Relaxed structures: TiN

The amount of Pd in TiN was varied, by putting it in place of one Ti atom in cells of 54, 32 and 16 atoms. In each cell the atoms and the lattice relaxed.

TiN (Fm-3m), relaxed in AM05 (VASP):
{"group": "Fm-3m", "cell": {"a": 4.206}, "sites": [["N", "4b", 0, 0, 0.5], ["Ti", "4a", 0, 0, 0]]}

TiN (Fm-3m), relaxed in HSE03 (our DFT code):
{"group": "Fm-3m", "cell": {"a": 4.21}, "sites": [["N", "4b", 0, 0, 0.5], ["Ti", "4a", 0, 0, 0]]}

Pd substituting for Ti in TiN (Fm-3m), 3.7% Pd, relaxed in r2SCAN (our DFT code) (doubtful: the cells may differ in a second way, such as a distortion that only some of them made, so their differences needn't come from the stated change):
54
Lattice="-0.0002 6.3826 6.365 6.365 -0.0002 6.365 6.3648 6.3824 0" pbc="T T T"
Ti 2.094 0.023 2.079
N 2.124 2.141 2.11
Ti 2.144 4.255 2.13
N 4.255 4.268 2.1
Ti 6.367 4.284 2.105
N 6.367 6.433 2.257
Ti 2.125 2.133 4.231
N 4.245 2.141 4.231
N 2.114 4.268 4.241
Ti 4.226 4.255 4.211
N 6.367 4.251 4.222
N 4.237 6.386 4.223
N 8.497 6.386 4.223
N 6.367 8.516 4.223
Ti 4.275 0.023 4.262
Ti 6.367 2.108 4.275
Ti 6.367 6.377 4.297
Ti 4.289 2.108 6.353
Ti 8.446 2.108 6.353
N 6.367 2.236 6.353
Ti 2.119 4.284 6.353
N 4.236 4.251 6.353
Ti 6.367 4.324 6.353
N 8.499 4.251 6.353
Ti 10.615 4.284 6.353
N 2.271 6.433 6.353
Ti 4.311 6.377 6.353
N 6.367 6.385 6.353
Ti 8.423 6.377 6.353
N 10.465 6.433 6.353
Ti 6.367 8.419 6.353
N 4.237 8.516 6.353
N 8.497 8.516 6.353
N 6.367 10.384 6.353
Pd 6.369 12.369 6.353
Ti 6.367 2.108 8.431
Ti 6.367 6.377 8.409
Ti 10.64 6.406 8.445
N 6.367 4.251 8.485
N 4.237 6.386 8.483
N 8.497 6.386 8.484
Ti 4.245 8.516 8.476
N 6.367 8.516 8.483
Ti 8.489 8.516 8.476
N 10.61 8.523 8.475
Ti 10.59 10.638 8.495
N 8.479 10.651 8.465
N 6.367 6.433 10.45
Ti 6.367 4.284 10.601
Ti 8.459 6.406 10.627
N 8.489 8.523 10.597
Ti 10.61 8.516 10.596
Ti 8.509 10.638 10.576
N 10.62 10.651 10.607

Pd substituting for Ti in TiN (Fm-3m), 3.7% Pd, relaxed in PBEsol (our DFT code) (doubtful: the cells may differ in a second way, such as a distortion that only some of them made, so their differences needn't come from the stated change):
54
Lattice="-0.0001 6.3397 6.3214 6.3214 -0.0001 6.3214 6.3213 6.3396 0" pbc="T T T"
Ti 2.085 0.024 2.071
N 2.108 2.125 2.094
Ti 2.128 4.226 2.114
N 4.227 4.241 2.085
Ti 6.323 4.25 2.093
N 6.323 6.389 2.229
Ti 4.241 0.024 4.227
Ti 2.112 2.12 4.2
N 4.218 2.125 4.204
Ti 6.324 2.1 4.239
N 2.099 4.241 4.213
Ti 4.198 4.226 4.184
N 6.324 4.224 4.194
N 4.209 6.343 4.195
N 8.438 6.343 4.195
N 6.324 8.458 4.195
Ti 6.324 6.334 4.263
Ti 4.253 2.1 6.31
Ti 8.394 2.1 6.31
N 6.323 2.214 6.31
Ti 2.108 4.25 6.31
N 4.208 4.224 6.31
N 8.439 4.224 6.31
Ti 6.324 4.29 6.31
Ti 10.54 4.251 6.31
Ti 4.277 6.334 6.31
N 6.324 6.339 6.31
Ti 8.37 6.334 6.31
N 2.243 6.389 6.31
N 10.404 6.389 6.31
Ti 6.324 8.361 6.31
N 4.209 8.458 6.31
N 8.438 8.458 6.31
N 6.323 10.322 6.31
Pd 6.325 12.289 6.31
Ti 6.324 2.1 8.38
N 6.324 4.224 8.426
N 4.209 6.343 8.424
Ti 6.324 6.334 8.356
N 8.438 6.343 8.424
Ti 10.563 6.363 8.392
Ti 4.214 8.459 8.419
N 6.324 8.458 8.424
Ti 8.433 8.459 8.42
N 10.539 8.465 8.416
N 8.42 10.581 8.407
Ti 10.52 10.566 8.435
N 6.323 6.389 10.39
Ti 6.324 4.25 10.526
Ti 8.406 6.363 10.549
N 8.429 8.465 10.525
Ti 10.535 8.459 10.521
Ti 8.449 10.566 10.506
N 10.548 10.581 10.534

Pd substituting for Ti in TiN (Fm-3m), 3.7% Pd, relaxed in HSE06 (our DFT code) (doubtful: the cells may differ in a second way, such as a distortion that only some of them made, so their differences needn't come from the stated change):
54
Lattice="0 6.3466 6.3291 6.3288 0 6.3291 6.3288 6.3466 0" pbc="T T T"
Ti 2.072 0.022 2.058
N 2.113 2.129 2.099
Ti 4.215 2.129 2.105
Ti 2.149 4.224 2.134
N 4.239 4.245 2.081
Ti 6.331 4.27 2.099
N 6.332 6.395 2.257
Ti 4.262 0.022 4.248
Ti 2.119 2.129 4.201
N 4.22 2.129 4.206
N 2.095 4.245 4.225
Ti 4.185 4.224 4.171
N 6.331 4.226 4.198
N 4.212 6.349 4.198
N 8.45 6.349 4.198
N 6.331 8.467 4.198
Ti 6.331 2.088 4.266
Ti 6.331 6.344 4.296
Ti 4.279 2.089 6.317
Ti 8.383 2.089 6.317
N 6.331 2.235 6.317
N 4.212 4.227 6.317
N 8.45 4.226 6.317
Ti 2.113 4.27 6.317
Ti 6.331 4.323 6.317
Ti 10.55 4.27 6.317
Ti 4.309 6.344 6.317
Ti 8.352 6.343 6.317
N 2.27 6.395 6.317
N 6.331 6.354 6.317
N 10.392 6.395 6.317
Ti 6.331 8.362 6.317
N 4.212 8.467 6.317
N 8.45 8.467 6.317
N 6.331 10.312 6.317
Pd 6.328 12.291 6.317
Ti 6.331 6.344 8.338
Ti 6.331 2.088 8.369
N 6.331 4.226 8.437
N 4.212 6.349 8.437
N 8.45 6.349 8.437
Ti 10.59 6.369 8.387
N 6.331 8.467 8.437
Ti 8.448 8.475 8.434
N 10.549 8.475 8.428
N 8.424 10.591 8.41
Ti 10.514 10.57 8.463
N 6.332 6.395 10.378
Ti 6.331 4.27 10.536
N 8.442 8.475 10.535
Ti 10.543 8.475 10.53
Ti 8.478 10.57 10.5
Ti 8.401 6.368 10.577
N 10.567 10.591 10.554

Pd substituting for Ti in TiN (Fm-3m), 3.7% Pd, relaxed in HSE03 (our DFT code) (doubtful: the cells may differ in a second way, such as a distortion that only some of them made, so their differences needn't come from the stated change):
54
Lattice="0 6.3497 6.3324 6.3322 0 6.3324 6.3321 6.3496 0" pbc="T T T"
Ti 2.075 0.022 2.061
N 2.114 2.13 2.1
Ti 4.219 2.127 2.104
Ti 2.144 4.228 2.13
N 4.238 4.246 2.085
Ti 6.334 4.269 2.097
N 6.335 6.398 2.257
Ti 4.262 0.022 4.248
Ti 2.118 2.127 4.205
N 4.223 2.13 4.209
N 2.099 4.246 4.224
Ti 4.193 4.228 4.179
N 6.335 4.228 4.2
N 4.214 6.353 4.2
N 8.455 6.353 4.2
N 6.334 8.472 4.2
Ti 6.335 2.091 4.263
Ti 6.334 6.346 4.293
Ti 4.277 2.091 6.321
Ti 8.392 2.091 6.321
N 6.335 2.235 6.321
N 4.214 4.229 6.321
N 8.455 4.228 6.321
Ti 2.111 4.269 6.321
Ti 6.334 4.32 6.321
Ti 10.559 4.27 6.321
Ti 4.306 6.346 6.321
Ti 8.362 6.346 6.321
N 2.27 6.398 6.321
N 6.334 6.355 6.321
N 10.399 6.398 6.321
Ti 6.334 8.369 6.321
N 4.214 8.472 6.321
N 8.455 8.472 6.321
N 6.334 10.32 6.321
Pd 6.334 12.3 6.321
Ti 6.334 6.346 8.349
Ti 6.335 2.091 8.378
N 6.335 4.228 8.441
N 4.214 6.353 8.441
N 8.455 6.353 8.441
Ti 10.594 6.372 8.393
N 6.334 8.472 8.441
Ti 8.45 8.477 8.437
N 10.555 8.479 8.432
N 8.431 10.596 8.417
Ti 10.525 10.578 8.462
N 6.335 6.398 10.385
Ti 6.334 4.269 10.544
N 8.446 8.479 10.541
Ti 10.551 8.477 10.537
Ti 8.476 10.577 10.512
Ti 8.407 6.371 10.58
N 10.57 10.596 10.556

Pd substituting for Ti in TiN (Fm-3m), 6.25% Pd, relaxed in r2SCAN (our DFT code):
{"group": "Im-3m", "cell": {"a": 8.508}, "sites": [["N", "8c", 0.25, 0.25, 0.25], ["N", "12d", 0, 0.25, 0.5], ["N", "12e", 0, 0, 0.2638], ["Pd", "2a", 0, 0, 0], ["Ti", "6b", 0, 0, 0.5], ["Ti", "24h", 0, 0.251, 0.251]]}

Pd substituting for Ti in TiN (Fm-3m), 6.25% Pd, relaxed in PBEsol (our DFT code):
{"group": "Im-3m", "cell": {"a": 8.448}, "sites": [["N", "8c", 0.25, 0.25, 0.25], ["N", "12d", 0, 0.25, 0.5], ["N", "12e", 0, 0, 0.2618], ["Pd", "2a", 0, 0, 0], ["Ti", "6b", 0, 0, 0.5], ["Ti", "24h", 0, 0.2515, 0.2515]]}

Pd substituting for Ti in TiN (Fm-3m), 6.25% Pd, relaxed in HSE06 (our DFT code):
{"group": "Im-3m", "cell": {"a": 8.465}, "sites": [["N", "8c", 0.25, 0.25, 0.25], ["N", "12d", 0, 0.25, 0.5], ["N", "12e", 0, 0, 0.2675], ["Pd", "2a", 0, 0, 0], ["Ti", "6b", 0, 0, 0.5], ["Ti", "24h", 0, 0.2497, 0.2497]]}

Pd substituting for Ti in TiN (Fm-3m), 6.25% Pd, relaxed in HSE03 (our DFT code):
{"group": "Im-3m", "cell": {"a": 8.469}, "sites": [["N", "8c", 0.25, 0.25, 0.25], ["N", "12d", 0, 0.25, 0.5], ["N", "12e", 0, 0, 0.2667], ["Pd", "2a", 0, 0, 0], ["Ti", "6b", 0, 0, 0.5], ["Ti", "24h", 0, 0.25, 0.25]]}

Pd substituting for Ti in TiN (Fm-3m), 12.5% Pd, relaxed in r2SCAN (our DFT code):
{"group": "Fm-3m", "cell": {"a": 8.553}, "sites": [["N", "8c", 0.25, 0.25, 0.25], ["N", "24e", 0, 0, 0.2643], ["Pd", "4a", 0, 0, 0], ["Ti", "4b", 0, 0, 0.5], ["Ti", "24d", 0, 0.25, 0.25]]}

Pd substituting for Ti in TiN (Fm-3m), 12.5% Pd, relaxed in PBEsol (our DFT code):
{"group": "Fm-3m", "cell": {"a": 8.493}, "sites": [["N", "8c", 0.25, 0.25, 0.25], ["N", "24e", 0, 0, 0.2634], ["Pd", "4a", 0, 0, 0], ["Ti", "4b", 0, 0, 0.5], ["Ti", "24d", 0, 0.25, 0.25]]}

Pd substituting for Ti in TiN (Fm-3m), 12.5% Pd, relaxed in AM05 (VASP):
{"group": "Fm-3m", "cell": {"a": 8.496}, "sites": [["N", "8c", 0.25, 0.25, 0.25], ["N", "24e", 0, 0, 0.2631], ["Pd", "4a", 0, 0, 0], ["Ti", "4b", 0, 0, 0.5], ["Ti", "24d", 0, 0.25, 0.25]]}

Pd substituting for Ti in TiN (Fm-3m), 12.5% Pd, relaxed in LAK (VASP):
{"group": "Fm-3m", "cell": {"a": 8.646}, "sites": [["N", "8c", 0.25, 0.25, 0.25], ["N", "24e", 0, 0, 0.2649], ["Pd", "4a", 0, 0, 0], ["Ti", "4b", 0, 0, 0.5], ["Ti", "24d", 0, 0.25, 0.25]]}

Pd substituting for Ti in TiN (Fm-3m), 12.5% Pd, relaxed in HSE06 (our DFT code):
{"group": "Fm-3m", "cell": {"a": 8.512}, "sites": [["N", "8c", 0.25, 0.25, 0.25], ["N", "24e", 0, 0, 0.2657], ["Pd", "4a", 0, 0, 0], ["Ti", "4b", 0, 0, 0.5], ["Ti", "24d", 0, 0.25, 0.25]]}

Pd substituting for Ti in TiN (Fm-3m), 12.5% Pd, relaxed in HSE03 (our DFT code):
{"group": "Fm-3m", "cell": {"a": 8.516}, "sites": [["N", "8c", 0.25, 0.25, 0.25], ["N", "24e", 0, 0, 0.2655], ["Pd", "4a", 0, 0, 0], ["Ti", "4b", 0, 0, 0.5], ["Ti", "24d", 0, 0.25, 0.25]]}

Pd substituting for Ti in TiN (Fm-3m), 12.5% Pd, relaxed in LDA (SIESTA):
{"group": "Fm-3m", "cell": {"a": 8.452}, "sites": [["N", "8c", 0.25, 0.25, 0.25], ["N", "24e", 0, 0, 0.2627], ["Pd", "4a", 0, 0, 0], ["Ti", "4b", 0, 0, 0.5], ["Ti", "24d", 0, 0.25, 0.25]]}
